Hexagonal CaPt3PdB from first principles

The starting structure is a calculated one from the Open Quantum Materials Database.

Our DFT code relaxed the cell in r2SCAN, with our DFT code's soft PAW datasets, plane waves to 500 eV, Gaussian smearing of 0.1 eV. A copy was also relaxed with PBEsol (our DFT code), the machine-learned potential PET-OMat-S and the hybrid HSE06 (our DFT code).

Computing times, on virtual CPUs of a shared AMD EPYC server
Method | k-points | One run
r2SCAN (our DFT code) | 7×7×5 | 44 s on 1 CPU
r2SCAN (VASP) | 7×7×5 | not given
PBEsol (our DFT code) | 7×7×5 | 34 s on 1 CPU
r2SCAN+SOC (our DFT code) | 7×7×5 | 59 s on 2 CPUs
HSE06 (our DFT code) | 7×7×5 | 45 s on 8 CPUs
HISS (our DFT code) | 7×7×5 | 51 s on 8 CPUs
PET-OMat-S | n/a | under 1 s on 1 CPU
One run is the wall time to compute the 12-atom cell from scratch, at fixed geometry with those k-points, plus any analysis of its bands, orbitals and charges, which differs between methods.

HSE06 tends to make a metal's bands too wide and its moments too large, so a GGA is often nearer to measurement. The density of states is a broadened average over interpolated bands, and can be 20% or more from the value at the Fermi level itself.

The crystal is hexagonal, P6/mmm (No. 191), with a = 5.446 Å, c = 7.569 Å. Its sites are B 2d (1/3, 2/3, 1/2); Ca 1a (0, 0, 0), 1b (0, 0, 1/2); Pd 2c (1/3, 2/3, 0); Pt 6i (0, 1/2, 0.301).

Method | Formation energy (eV/atom) | Bulk modulus (GPa) | Density of states within 0.4 eV of E_F (states/eV per atom) | Shear modulus (GPa)
r2SCAN | −0.718 | n/a | 0.43 | n/a
PBEsol | −0.655 | 173 | 0.46 | 63
PET-OMat-S | −0.676 | 149 | n/a | 58
HSE06 | −0.770 | 159 | 0.34 | 60

At 0 K, PBEsol finds no imaginary vibration at the zone centre, though PET-OMat-S finds a vibration that is very soft or unstable.